Trigonal NbW2MoS8 from first principles

The starting structure is that of WS2 (P6_3/mmc), with 1/4 of the W replaced by Mo and 1/4 of the W replaced by Nb in one ordered arrangement.

How was it computed?
PBE+D3(BJ): plane-wave DFT (GPAW), gave the structure

Computing times, on virtual CPUs of a shared server
Method | k-points | One run
PBE+D3(BJ) (GPAW) | 11×11×1 | 1.9 min on 4 CPUs
r2SCAN (Quantum ESPRESSO) | 11×11×1 | not given
One run is the wall time to compute the 12-atom cell from scratch, at fixed geometry with those k-points, plus any analysis of its bands, orbitals and charges, which differs between methods.

The density of states is a broadened average over interpolated bands, and can be 20% or more from the value at the Fermi level itself. The orbitals' densities at the program's own Fermi level add up to more than the PBE+D3(BJ) density of states. Two such values in three are over 10% too low, and some by half. The formation energy's elemental references include the S8 molecule. The k-mesh alone can make changes of about 3% in the density of states, so its trend here is hardly resolved.

What does the calculation predict?
Formation energy (eV/atom): PBE+D3(BJ) gives −1.023
Volume per atom (Å³): PBE+D3(BJ) gives 17.62
Density of states within 0.4 eV of E_F (states/eV per atom): PBE+D3(BJ) gives 0.19

It has no band gap in PBE+D3(BJ), and the states at the Fermi level are mainly Nb d and S p.

Where are the atoms?
data_NbW2MoS8
_symmetry_space_group_name_H-M 'P3m1'
_symmetry_Int_Tables_number 156
_cell_length_a 3.187
_cell_length_b 3.187
_cell_length_c 24.037
_cell_angle_alpha 90
_cell_angle_beta 90
_cell_angle_gamma 120
loop_
_atom_site_label
_atom_site_fract_x
_atom_site_fract_y
_atom_site_fract_z
S1 0.3333 0.6667 0.3101
S2 0.6667 0.3333 0.0587
S3 0.3333 0.6667 0.4392
S4 0.6667 0.3333 0.1921
S5 0.3333 0.6667 0.8103
S6 0.6667 0.3333 0.5596
S7 0.3333 0.6667 0.9402
S8 0.6667 0.3333 0.6896
Nb1 0.3333 0.6667 0.1254
Mo1 0.6667 0.3333 0.3747
W1 0.3333 0.6667 0.6246
W2 0.6667 0.3333 0.8752